Relaxed structures: Gd2O3

In Gd2O3, one Gd atom in 12 was replaced by Sr, Zr or Hf. All runs used one cell of 30 atoms, in which the atoms and the lattice relaxed.

Sr substituting for Gd in Gd2O3 (P-3m1), 1 in 12, spin-polarized, relaxed in PBEsol:
{"group": "P31m", "cell": {"a": 6.442, "c": 11.684}, "sites": [["Gd", "1a", 0, 0, 0.6235], ["Gd", "2b", "1/3", "2/3", 0.1251], ["Gd", "2b", "1/3", "2/3", 0.6212], ["Gd", "3c", 0, 0.3337, 0.3762], ["Gd", "3c", 0, 0.3377, 0.8743], ["O", "1a", 0, 0, 0.3339], ["O", "1a", 0, 0, 0.8256], ["O", "2b", "1/3", "2/3", 0.3293], ["O", "2b", "1/3", "2/3", 0.8173], ["O", "3c", 0, 0.3317, 0.6756], ["O", "3c", 0, 0.3486, 0.1817], ["O", "3c", 0, 0.6459, 0.993], ["O", "3c", 0, 0.6627, 0.5038], ["Sr", "1a", 0, 0, 0.1175]]}

Zr substituting for Gd in Gd2O3 (P-3m1), 1 in 12, spin-polarized, relaxed in PBEsol:
{"group": "P31m", "cell": {"a": 6.387, "c": 11.644}, "sites": [["Gd", "1a", 0, 0, 0.6215], ["Gd", "2b", "1/3", "2/3", 0.1228], ["Gd", "2b", "1/3", "2/3", 0.6262], ["Gd", "3c", 0, 0.3251, 0.8785], ["Gd", "3c", 0, 0.3331, 0.3753], ["O", "1a", 0, 0, 0.3121], ["O", "1a", 0, 0, 0.8171], ["O", "2b", "1/3", "2/3", 0.3169], ["O", "2b", "1/3", "2/3", 0.8316], ["O", "3c", 0, 0.318, 0.1722], ["O", "3c", 0, 0.3352, 0.6786], ["O", "3c", 0, 0.6703, 0.4963], ["O", "3c", 0, 0.6997, 0.0078], ["Zr", "1a", 0, 0, 0.1283]]}

Hf substituting for Gd in Gd2O3 (P-3m1), 1 in 12, spin-polarized, relaxed in PBEsol:
{"group": "P31m", "cell": {"a": 6.385, "c": 11.645}, "sites": [["Gd", "1a", 0, 0, 0.6211], ["Gd", "2b", "1/3", "2/3", 0.1229], ["Gd", "2b", "1/3", "2/3", 0.6262], ["Gd", "3c", 0, 0.324, 0.8785], ["Gd", "3c", 0, 0.3325, 0.3752], ["Hf", "1a", 0, 0, 0.1274], ["O", "1a", 0, 0, 0.3102], ["O", "1a", 0, 0, 0.8163], ["O", "2b", "1/3", "2/3", 0.3164], ["O", "2b", "1/3", "2/3", 0.8331], ["O", "3c", 0, 0.3168, 0.1719], ["O", "3c", 0, 0.3356, 0.6788], ["O", "3c", 0, 0.6712, 0.4961], ["O", "3c", 0, 0.7044, 0.0088]]}
